Relaxed structures: La2MnNiO6

In La2MnNiO6, every Mn atom was replaced by V, Cr, Fe or Ga. Each began in the structure of La2MnNiO6, and the atoms and the lattice relaxed within its symmetry.

La2MnNiO6 (R-3), spin-polarized, relaxed in rVV10 (VASP):
{"group": "R-3", "cell": {"a": 5.588, "c": 13.288}, "sites": [["La", "6c", 0, 0, 0.2499], ["Mn", "3b", 0, 0, 0.5], ["Ni", "3a", 0, 0, 0], ["O", "18f", 0.0108, 0.4422, 0.2487]]}

La2MnNiO6 (R-3), spin-polarized, relaxed in mBEEF (VASP):
{"group": "R-3", "cell": {"a": 5.518, "c": 13.23}, "sites": [["La", "6c", 0, 0, 0.2502], ["Mn", "3b", 0, 0, 0.5], ["Ni", "3a", 0, 0, 0], ["O", "18f", 0.0138, 0.4392, 0.2482]]}

La2MnNiO6 (R-3), spin-polarized, relaxed in HISS (our DFT code):
{"group": "R-3", "cell": {"a": 5.488, "c": 13.146}, "sites": [["La", "6c", 0, 0, 0.2502], ["Mn", "3b", 0, 0, 0.5], ["Ni", "3a", 0, 0, 0], ["O", "18f", 0.0152, 0.4486, 0.2478]]}

La2VNiO6 (R-3), spin-polarized, not the ground state, relaxed in PBEsol (our DFT code):
{"group": "R-3", "cell": {"a": 5.527, "c": 13.046}, "sites": [["La", "6c", 0, 0, 0.2495], ["Ni", "3a", 0, 0, 0], ["O", "18f", 0.0116, 0.4385, 0.2485], ["V", "3b", 0, 0, 0.5]]}

La2VNiO6 (R-3), spin-polarized, not the ground state, relaxed in HISS (our DFT code):
{"group": "R-3", "cell": {"a": 5.547, "c": 13.149}, "sites": [["La", "6c", 0, 0, 0.2497], ["Ni", "3a", 0, 0, 0], ["O", "18f", 0.0122, 0.4395, 0.2474], ["V", "3b", 0, 0, 0.5]]}

La2CrNiO6 (R-3), spin-polarized, relaxed in PBEsol (our DFT code):
{"group": "R-3", "cell": {"a": 5.487, "c": 13.046}, "sites": [["Cr", "3b", 0, 0, 0.5], ["La", "6c", 0, 0, 0.2498], ["Ni", "3a", 0, 0, 0], ["O", "18f", 0.0092, 0.442, 0.2489]]}

La2FeNiO6 (R-3), spin-polarized, relaxed in PBEsol (our DFT code):
{"group": "R-3", "cell": {"a": 5.448, "c": 13.007}, "sites": [["Fe", "3b", 0, 0, 0.5], ["La", "6c", 0, 0, 0.2501], ["Ni", "3a", 0, 0, 0], ["O", "18f", 0.0105, 0.4474, 0.2492]]}

La2FeNiO6 (R-3), spin-polarized, relaxed in rVV10 (VASP):
{"group": "R-3", "cell": {"a": 5.573, "c": 13.251}, "sites": [["Fe", "3b", 0, 0, 0.5], ["La", "6c", 0, 0, 0.25], ["Ni", "3a", 0, 0, 0], ["O", "18f", 0.0114, 0.4423, 0.2492]]}

La2FeNiO6 (R-3), spin-polarized, relaxed in r2SCAN (our DFT code) (doubtful):
{"group": "R-3", "cell": {"a": 5.522, "c": 13.247}, "sites": [["Fe", "3b", 0, 0, 0.5], ["La", "6c", 0, 0, 0.2496], ["Ni", "3a", 0, 0, 0], ["O", "18f", 0.0035, 0.4427, 0.2496]]}

La2FeNiO6 (R-3), spin-polarized, relaxed in mBEEF (VASP):
{"group": "R-3", "cell": {"a": 5.496, "c": 13.19}, "sites": [["Fe", "3b", 0, 0, 0.5], ["La", "6c", 0, 0, 0.2502], ["Ni", "3a", 0, 0, 0], ["O", "18f", 0.0142, 0.4403, 0.2483]]}

La2GaNiO6 (R-3), spin-polarized, unstable to distortion according to a learned potential, relaxed in PBEsol (our DFT code):
{"group": "R-3", "cell": {"a": 5.483, "c": 13.1}, "sites": [["Ga", "3b", 0, 0, 0.5], ["La", "6c", 0, 0, 0.2491], ["Ni", "3a", 0, 0, 0], ["O", "18f", 0.0032, 0.5603, 0.7498]]}

La2GaNiO6 (R-3), spin-polarized, unstable to distortion according to a learned potential, relaxed in HISS (our DFT code):
{"group": "R-3", "cell": {"a": 5.483, "c": 13.17}, "sites": [["Ga", "3b", 0, 0, 0.5], ["La", "6c", 0, 0, 0.2494], ["Ni", "3a", 0, 0, 0], ["O", "18f", 0.0007, 0.556, 0.7501]]}

La2GaNiO6 (R-3), spin-polarized, unstable to distortion according to a learned potential, relaxed in HSE06 (our DFT code):
{"group": "R-3", "cell": {"a": 5.505, "c": 13.194}, "sites": [["Ga", "3b", 0, 0, 0.5], ["La", "6c", 0, 0, 0.2493], ["Ni", "3a", 0, 0, 0], ["O", "18f", 0.0013, 0.56, 0.7501]]}
